Relaxed structures: GaAlS2Se

A uniaxial stress strained GaAlS2Se along [010]. Positive strain is tensile. Indices refer to the conventional cell of the ordered crystal (Cm). The atoms and the rest of the lattice relaxed, so that the only stress is the imposed one.

GaAlS2Se (Cm), relaxed in LDA (GPAW):
{"group": "Cm", "cell": {"a": 12.168, "b": 3.697, "c": 5.303, "beta": 114.91}, "sites": [["Al", "2a", 0.3451, 0.5, 0.8403], ["Ga", "2a", 0.1599, 0, 0.1453], ["S", "2a", 0.0001, 0, 0.7364], ["S", "2a", 0.34, 0, 0.0945], ["Se", "2a", 0.1548, 0.5, 0.4335]]}

GaAlS2Se (Cm), -2.4% uniaxial strain along [010], relaxed in r2SCAN (VASP):
{"group": "Cm", "cell": {"a": 12.429, "b": 3.658, "c": 5.531, "beta": 115.38}, "sites": [["Al", "2a", 0.3445, 0.5, 0.8405], ["Ga", "2a", 0.1597, 0, 0.1433], ["S", "2a", 0.0005, 0, 0.7559], ["S", "2a", 0.3335, 0, 0.0805], ["Se", "2a", 0.1618, 0.5, 0.4297]]}

GaAlS2Se (Cm), -2.4% uniaxial strain along [010], relaxed in PBEsol (Quantum ESPRESSO):
{"group": "Cm", "cell": {"a": 12.3, "b": 3.635, "c": 5.46, "beta": 115.28}, "sites": [["Al", "2a", 0.3446, 0.5, 0.839], ["Ga", "2a", 0.1597, 0, 0.1426], ["S", "2a", 0.001, 0, 0.7459], ["S", "2a", 0.3378, 0, 0.0912], ["Se", "2a", 0.157, 0.5, 0.4313]]}

GaAlS2Se (Cm), -2.4% uniaxial strain along [010], relaxed in LDA (GPAW):
{"group": "Cm", "cell": {"a": 12.179, "b": 3.608, "c": 5.366, "beta": 115.22}, "sites": [["Al", "2a", 0.3451, 0.5, 0.8389], ["Ga", "2a", 0.1597, 0, 0.1432], ["S", "2a", 0, 0, 0.7368], ["S", "2a", 0.3406, 0, 0.0972], ["Se", "2a", 0.1545, 0.5, 0.4339]]}

GaAlS2Se (Cm), -1.2% uniaxial strain along [010], relaxed in r2SCAN (VASP):
{"group": "Cm", "cell": {"a": 12.425, "b": 3.703, "c": 5.501, "beta": 115.24}, "sites": [["Al", "2a", 0.3444, 0.5, 0.8412], ["Ga", "2a", 0.1598, 0, 0.1442], ["S", "2a", 0.0005, 0, 0.756], ["S", "2a", 0.3332, 0, 0.0792], ["Se", "2a", 0.162, 0.5, 0.4294]]}

GaAlS2Se (Cm), -1.2% uniaxial strain along [010], relaxed in PBEsol (Quantum ESPRESSO):
{"group": "Cm", "cell": {"a": 12.295, "b": 3.679, "c": 5.431, "beta": 115.13}, "sites": [["Al", "2a", 0.3445, 0.5, 0.8397], ["Ga", "2a", 0.1597, 0, 0.1436], ["S", "2a", 0.0011, 0, 0.7458], ["S", "2a", 0.3374, 0, 0.0898], ["Se", "2a", 0.1572, 0.5, 0.431]]}

GaAlS2Se (Cm), -1.2% uniaxial strain along [010], relaxed in LDA (GPAW):
{"group": "Cm", "cell": {"a": 12.173, "b": 3.652, "c": 5.335, "beta": 115.07}, "sites": [["Al", "2a", 0.3451, 0.5, 0.8396], ["Ga", "2a", 0.1598, 0, 0.1443], ["S", "2a", 0.0001, 0, 0.7366], ["S", "2a", 0.3403, 0, 0.0958], ["Se", "2a", 0.1547, 0.5, 0.4337]]}

GaAlS2Se (Cm), +1.2% uniaxial strain along [010], relaxed in r2SCAN (VASP):
{"group": "Cm", "cell": {"a": 12.415, "b": 3.793, "c": 5.44, "beta": 114.93}, "sites": [["Al", "2a", 0.3443, 0.5, 0.8425], ["Ga", "2a", 0.16, 0, 0.1461], ["S", "2a", 0.0006, 0, 0.756], ["S", "2a", 0.3327, 0, 0.0766], ["Se", "2a", 0.1625, 0.5, 0.4288]]}

GaAlS2Se (Cm), +1.2% uniaxial strain along [010], relaxed in PBEsol (Quantum ESPRESSO):
{"group": "Cm", "cell": {"a": 12.286, "b": 3.769, "c": 5.369, "beta": 114.82}, "sites": [["Al", "2a", 0.3444, 0.5, 0.8411], ["Ga", "2a", 0.16, 0, 0.1455], ["S", "2a", 0.0011, 0, 0.7457], ["S", "2a", 0.3369, 0, 0.0872], ["Se", "2a", 0.1576, 0.5, 0.4305]]}

GaAlS2Se (Cm), +1.2% uniaxial strain along [010], relaxed in LDA (GPAW):
{"group": "Cm", "cell": {"a": 12.163, "b": 3.741, "c": 5.268, "beta": 114.75}, "sites": [["Al", "2a", 0.345, 0.5, 0.8411], ["Ga", "2a", 0.16, 0, 0.1463], ["S", "2a", 0.0002, 0, 0.736], ["S", "2a", 0.3397, 0, 0.0933], ["Se", "2a", 0.155, 0.5, 0.4333]]}

GaAlS2Se (Cm), +2.4% uniaxial strain along [010], relaxed in r2SCAN (VASP):
{"group": "Cm", "cell": {"a": 12.411, "b": 3.838, "c": 5.406, "beta": 114.76}, "sites": [["Al", "2a", 0.3442, 0.5, 0.8432], ["Ga", "2a", 0.1602, 0, 0.1469], ["S", "2a", 0.0006, 0, 0.7559], ["S", "2a", 0.3324, 0, 0.0754], ["Se", "2a", 0.1627, 0.5, 0.4286]]}

GaAlS2Se (Cm), +2.4% uniaxial strain along [010], relaxed in PBEsol (Quantum ESPRESSO):
{"group": "Cm", "cell": {"a": 12.282, "b": 3.813, "c": 5.334, "beta": 114.66}, "sites": [["Al", "2a", 0.3444, 0.5, 0.8418], ["Ga", "2a", 0.1601, 0, 0.1465], ["S", "2a", 0.0012, 0, 0.7454], ["S", "2a", 0.3366, 0, 0.086], ["Se", "2a", 0.1577, 0.5, 0.4303]]}

GaAlS2Se (Cm), +2.4% uniaxial strain along [010], relaxed in LDA (GPAW):
{"group": "Cm", "cell": {"a": 12.158, "b": 3.786, "c": 5.232, "beta": 114.58}, "sites": [["Al", "2a", 0.345, 0.5, 0.8418], ["Ga", "2a", 0.1601, 0, 0.1472], ["S", "2a", 0.0002, 0, 0.7356], ["S", "2a", 0.3395, 0, 0.0922], ["Se", "2a", 0.1552, 0.5, 0.4332]]}

GaAlS2Se (Cm), +2.4% uniaxial strain along [010], other dimensions held, relaxed in r2SCAN (VASP):
{"group": "Cm", "cell": {"a": 12.42, "b": 3.838, "c": 5.47, "beta": 115.08}, "sites": [["Al", "2a", 0.3438, 0.5, 0.843], ["Ga", "2a", 0.1607, 0, 0.1478], ["S", "2a", 0.0006, 0, 0.7593], ["S", "2a", 0.3318, 0, 0.0729], ["Se", "2a", 0.1631, 0.5, 0.4269]]}

GaAlS2Se (Cm), +2.4% uniaxial strain along [010], other dimensions held, relaxed in PBEsol (Quantum ESPRESSO):
{"group": "Cm", "cell": {"a": 12.29, "b": 3.813, "c": 5.401, "beta": 114.98}, "sites": [["Al", "2a", 0.3439, 0.5, 0.8416], ["Ga", "2a", 0.1606, 0, 0.1474], ["S", "2a", 0.0012, 0, 0.7492], ["S", "2a", 0.3361, 0, 0.0833], ["Se", "2a", 0.1582, 0.5, 0.4285]]}

GaAlS2Se (Cm), +2.4% uniaxial strain along [010], other dimensions held, relaxed in LDA (GPAW):
{"group": "Cm", "cell": {"a": 12.168, "b": 3.786, "c": 5.303, "beta": 114.91}, "sites": [["Al", "2a", 0.3446, 0.5, 0.8417], ["Ga", "2a", 0.1606, 0, 0.1482], ["S", "2a", 0.0003, 0, 0.7397], ["S", "2a", 0.3389, 0, 0.0893], ["Se", "2a", 0.1557, 0.5, 0.4311]]}
